PbAl2ZrO6 (R32)

PbAl2ZrO6 was derived from BaAl2HfO6 (R32; itself made from LaAlO3 by substitution) by replacing Hf by Zr, then replacing Ba by Pb.

Quantum ESPRESSO relaxed the cell in PBEsol, with GBRV 1.5 ultrasoft PBEsol pseudopotentials, cutoffs of 40 Ry for the orbitals and 320 Ry for the density, and Gaussian smearing of 0.02 eV. That geometry also served for the hybrid B3LYP (our DFT code). A copy was also relaxed with the machine-learned potential MACE-MPA-0+D3(BJ).

Computing times, on virtual CPUs of a shared Intel Xeon (Granite Rapids) server
Method | k-points | One run
PBEsol (Quantum ESPRESSO) | 6×6×6 | not given
r2SCAN (our DFT code) | 6×6×6 | 30 s on 1 CPU
B3LYP (our DFT code) | 4×4×4 | 2.6 min on 1 CPU
MACE-MPA-0+D3(BJ) | n/a | under 1 s on 1 CPU
One run is the wall time to compute the 10-atom cell from scratch, at fixed geometry with those k-points, plus any analysis of its bands, orbitals and charges, which differs between methods.

A machine-learned potential finds that this structure, once disturbed, distorts and gains at least 70 meV per atom. The B3LYP k-mesh misses a band edge, which was reached by a step of 0.16 eV along the PBEsol bands. Spin-orbit coupling is left out of the properties listed below, though the crystal holds Pb. In PBEsol, the conduction edge lies off the points of symmetry and was only roughly located, which at times puts the electron mass 10% or more off.

The crystal is trigonal (R32). Its primitive cell in POSCAR format:
PbAl2ZrO6
1.0
2.6481 1.5289 4.2943
-2.6481 1.5289 4.2943
0 -3.0578 4.2943
O Al Pb Zr
6 2 1 1
Direct
0.5483 0 0.4517
0 0.4517 0.5483
0.4517 0.5483 0
0.8893 0.5 0.1107
0.1107 0.8893 0.5
0.5 0.1107 0.8893
0.7472 0.7472 0.7472
0.2528 0.2528 0.2528
0 0 0
0.5 0.5 0.5

Property | Method and value
Band gap (eV) | PBEsol gives 2.13, B3LYP gives 3.67
Formation energy (eV/atom) | PBEsol gives −2.635, MACE-MPA-0+D3(BJ) gives −2.763
Volume per atom (Å³) | PBEsol gives 10.43, MACE-MPA-0+D3(BJ) gives 10.65
Harmonic-mean electron mass (m_e) | PBEsol gives 1.320

In PBEsol the gap is indirect; the valence edge is mainly O p and Pb s; the conduction edge is mainly Zr d.

At 0 K, r2SCAN in our DFT code finds it unstable, with imaginary vibration at the zone centre (down to 230i cm⁻¹).